Relaxed structures: BaWO4

Superlattices of BaWO4 and BaMoO4 were built with (001) interfaces. Each has n planes of W and then n of Mo, and n was varied. Each stands free: its atoms and lattice relaxed, so the two kinds of layer share one in-plane lattice. The two pure crystals are given unstrained, in the same structure.

Ba2MoWO8 (I-4), 1 + 1 superlattice, relaxed in HSE06 (VASP):
{"group": "I-4", "cell": {"a": 5.642, "c": 12.75}, "sites": [["Ba", "2a", 0, 0, 0], ["Ba", "2c", 0, 0.5, 0.25], ["Mo", "2d", 0, 0.5, 0.75], ["O", "8g", 0.1209, 0.7293, 0.8271], ["O", "8g", 0.1213, 0.233, 0.4222], ["W", "2b", 0, 0, 0.5]]}

Ba2MoWO8 (P2/c), 2 + 2 superlattice, relaxed in HSE06 (VASP):
{"group": "P2/c", "cell": {"a": 5.641, "b": 12.755, "c": 5.64, "beta": 90.01}, "sites": [["Ba", "2e", 0, 0.1253, 0.25], ["Ba", "2f", 0.5, 0.3753, 0.25], ["Mo", "2e", 0, 0.3749, 0.75], ["O", "4g", 0.1206, 0.298, 0.98], ["O", "4g", 0.2302, 0.4518, 0.6303], ["O", "4g", 0.2678, 0.047, 0.8724], ["O", "4g", 0.3784, 0.2028, 0.5175], ["W", "2f", 0.5, 0.1249, 0.75]]}
